Relaxed structures: LaO3

In LaO3, every La atom was replaced by Sc or Y. Each began in the structure of LaO3, and the atoms and the lattice relaxed within its symmetry.

LaO3 (Cmcm), relaxed in r2SCAN (VASP):
{"group": "Cmcm", "cell": {"a": 4.071, "b": 12.537, "c": 4.195}, "sites": [["La", "4c", 0, 0.1534, 0.25], ["O", "4c", 0, 0.2557, 0.75], ["O", "8g", 0.1635, 0.4613, 0.25]]}

LaO3 (Cmcm), relaxed in PBEsol (VASP):
{"group": "Cmcm", "cell": {"a": 4.042, "b": 12.466, "c": 4.151}, "sites": [["La", "4c", 0, 0.1532, 0.25], ["O", "4c", 0, 0.2551, 0.75], ["O", "8g", 0.1644, 0.4614, 0.25]]}

LaO3 (Cmcm), relaxed in SG4 (VASP):
{"group": "Cmcm", "cell": {"a": 4.044, "b": 12.461, "c": 4.158}, "sites": [["La", "4c", 0, 0.1535, 0.25], ["O", "4c", 0, 0.2552, 0.75], ["O", "8g", 0.164, 0.4613, 0.25]]}

LaO3 (Cmcm), relaxed in BLYP (SIESTA):
{"group": "Cmcm", "cell": {"a": 4.132, "b": 12.881, "c": 4.305}, "sites": [["La", "4c", 0, 0.1543, 0.25], ["O", "4c", 0, 0.2539, 0.75], ["O", "8g", 0.165, 0.4626, 0.25]]}

ScO3 (Cmcm), unstable to distortion according to a learned potential, relaxed in r2SCAN (VASP):
{"group": "Cmcm", "cell": {"a": 3.684, "b": 10.778, "c": 3.972}, "sites": [["O", "4c", 0, 0.2619, 0.75], ["O", "8g", 0.1789, 0.4621, 0.25], ["Sc", "4c", 0, 0.1586, 0.25]]}

ScO3 (Cmcm), unstable to distortion according to a learned potential, relaxed in PBEsol (VASP):
{"group": "Cmcm", "cell": {"a": 3.668, "b": 10.736, "c": 3.936}, "sites": [["O", "4c", 0, 0.2618, 0.75], ["O", "8g", 0.1795, 0.4614, 0.25], ["Sc", "4c", 0, 0.1588, 0.25]]}

ScO3 (Cmcm), unstable to distortion according to a learned potential, relaxed in SG4 (VASP):
{"group": "Cmcm", "cell": {"a": 3.67, "b": 10.74, "c": 3.94}, "sites": [["O", "4c", 0, 0.262, 0.75], ["O", "8g", 0.1791, 0.4613, 0.25], ["Sc", "4c", 0, 0.1589, 0.25]]}

ScO3 (Cmcm), unstable to distortion according to a learned potential, relaxed in BLYP (SIESTA):
{"group": "Cmcm", "cell": {"a": 3.723, "b": 11.022, "c": 4.104}, "sites": [["O", "4c", 0, 0.2606, 0.75], ["O", "8g", 0.1808, 0.4644, 0.25], ["Sc", "4c", 0, 0.1599, 0.25]]}

YO3 (Cmcm), relaxed in r2SCAN (VASP):
{"group": "Cmcm", "cell": {"a": 3.883, "b": 11.592, "c": 4.058}, "sites": [["O", "4c", 0, 0.2574, 0.75], ["O", "8g", 0.1712, 0.4611, 0.25], ["Y", "4c", 0, 0.1562, 0.25]]}

YO3 (Cmcm), relaxed in PBEsol (VASP):
{"group": "Cmcm", "cell": {"a": 3.86, "b": 11.534, "c": 4.024}, "sites": [["O", "4c", 0, 0.2568, 0.75], ["O", "8g", 0.1719, 0.4608, 0.25], ["Y", "4c", 0, 0.1562, 0.25]]}

YO3 (Cmcm), relaxed in SG4 (VASP):
{"group": "Cmcm", "cell": {"a": 3.865, "b": 11.537, "c": 4.027}, "sites": [["O", "4c", 0, 0.2571, 0.75], ["O", "8g", 0.1715, 0.4608, 0.25], ["Y", "4c", 0, 0.1565, 0.25]]}

YO3 (Cmcm), relaxed in BLYP (SIESTA):
{"group": "Cmcm", "cell": {"a": 3.934, "b": 11.9, "c": 4.173}, "sites": [["O", "4c", 0, 0.2558, 0.75], ["O", "8g", 0.1729, 0.4624, 0.25], ["Y", "4c", 0, 0.1574, 0.25]]}

YO3 (Cmcm), held on the lattice of LaO3, relaxed in r2SCAN (VASP):
{"group": "Cmcm", "cell": {"a": 4.071, "b": 12.539, "c": 4.195}, "sites": [["O", "4c", 0, 0.2578, 0.75], ["O", "8g", 0.1644, 0.4643, 0.25], ["Y", "4c", 0, 0.1616, 0.25]]}

YO3 (Cmcm), held on the lattice of LaO3, relaxed in PBEsol (VASP):
{"group": "Cmcm", "cell": {"a": 4.042, "b": 12.465, "c": 4.151}, "sites": [["O", "4c", 0, 0.2573, 0.75], ["O", "8g", 0.1653, 0.4638, 0.25], ["Y", "4c", 0, 0.1616, 0.25]]}

YO3 (Cmcm), held on the lattice of LaO3, relaxed in SG4 (VASP):
{"group": "Cmcm", "cell": {"a": 4.044, "b": 12.461, "c": 4.158}, "sites": [["O", "4c", 0, 0.2576, 0.75], ["O", "8g", 0.1649, 0.4635, 0.25], ["Y", "4c", 0, 0.1619, 0.25]]}

YO3 (Cmcm), held on the lattice of LaO3, relaxed in BLYP (SIESTA):
{"group": "Cmcm", "cell": {"a": 4.132, "b": 12.88, "c": 4.305}, "sites": [["O", "4c", 0, 0.2568, 0.75], ["O", "8g", 0.1659, 0.4656, 0.25], ["Y", "4c", 0, 0.1625, 0.25]]}
